Relaxed structures: Pb2Bi2Se5

In Pb2Bi2Se5, every Bi atom was replaced by Sc or In. Each began in the structure of Pb2Bi2Se5, and the atoms and the lattice relaxed within its symmetry.

Pb2Bi2Se5 (P-3m1), relaxed in rev-vdW-DF2 (VASP):
{"group": "P-3m1", "cell": {"a": 4.249, "c": 16.763}, "sites": [["Bi", "2c", 0, 0, 0.333], ["Pb", "2d", "1/3", "2/3", 0.1101], ["Se", "1a", 0, 0, 0], ["Se", "2d", "1/3", "2/3", 0.424], ["Se", "2d", "1/3", "2/3", 0.7809]]}

Pb2Bi2Se5 (P-3m1), relaxed in LDA (GPAW):
{"group": "P-3m1", "cell": {"a": 4.169, "c": 16.291}, "sites": [["Bi", "2c", 0, 0, 0.335], ["Pb", "2d", "1/3", "2/3", 0.1106], ["Se", "1a", 0, 0, 0], ["Se", "2d", "1/3", "2/3", 0.4279], ["Se", "2d", "1/3", "2/3", 0.7799]]}

Pb2Sc2Se5 (P-3m1), relaxed in rev-vdW-DF2 (VASP):
{"group": "P-3m1", "cell": {"a": 4.051, "c": 16.739}, "sites": [["Pb", "2d", "1/3", "2/3", 0.1145], ["Sc", "2c", 0, 0, 0.3331], ["Se", "1a", 0, 0, 0], ["Se", "2d", "1/3", "2/3", 0.407], ["Se", "2d", "1/3", "2/3", 0.7684]]}

Pb2Sc2Se5 (P-3m1), relaxed in LDA (GPAW):
{"group": "P-3m1", "cell": {"a": 3.972, "c": 16.356}, "sites": [["Pb", "2d", "1/3", "2/3", 0.1147], ["Sc", "2c", 0, 0, 0.3337], ["Se", "1a", 0, 0, 0], ["Se", "2d", "1/3", "2/3", 0.4085], ["Se", "2d", "1/3", "2/3", 0.768]]}

Pb2In2Se5 (P-3m1), relaxed in LDA (GPAW):
{"group": "P-3m1", "cell": {"a": 4.046, "c": 16.131}, "sites": [["In", "2c", 0, 0, 0.3383], ["Pb", "2d", "1/3", "2/3", 0.1145], ["Se", "1a", 0, 0, 0], ["Se", "2d", "1/3", "2/3", 0.4169], ["Se", "2d", "1/3", "2/3", 0.7703]]}

Pb2In2Se5 (P-3m1), relaxed in r2SCAN+rVV10 (VASP):
{"group": "P-3m1", "cell": {"a": 4.1, "c": 16.69}, "sites": [["In", "2c", 0, 0, 0.3343], ["Pb", "2d", "1/3", "2/3", 0.1131], ["Se", "1a", 0, 0, 0], ["Se", "2d", "1/3", "2/3", 0.4101], ["Se", "2d", "1/3", "2/3", 0.7731]]}

Pb2In2Se5 (P-3m1), held on the lattice of Pb2Bi2Se5, relaxed in rev-vdW-DF2 (VASP):
{"group": "P-3m1", "cell": {"a": 4.249, "c": 16.764}, "sites": [["In", "2c", 0, 0, 0.3293], ["Pb", "2d", "1/3", "2/3", 0.111], ["Se", "1a", 0, 0, 0], ["Se", "2d", "1/3", "2/3", 0.4037], ["Se", "2d", "1/3", "2/3", 0.7781]]}

Pb2In2Se5 (P-3m1), held on the lattice of Pb2Bi2Se5, relaxed in LDA (GPAW):
{"group": "P-3m1", "cell": {"a": 4.169, "c": 16.289}, "sites": [["In", "2c", 0, 0, 0.3299], ["Pb", "2d", "1/3", "2/3", 0.1113], ["Se", "1a", 0, 0, 0], ["Se", "2d", "1/3", "2/3", 0.4045], ["Se", "2d", "1/3", "2/3", 0.7775]]}
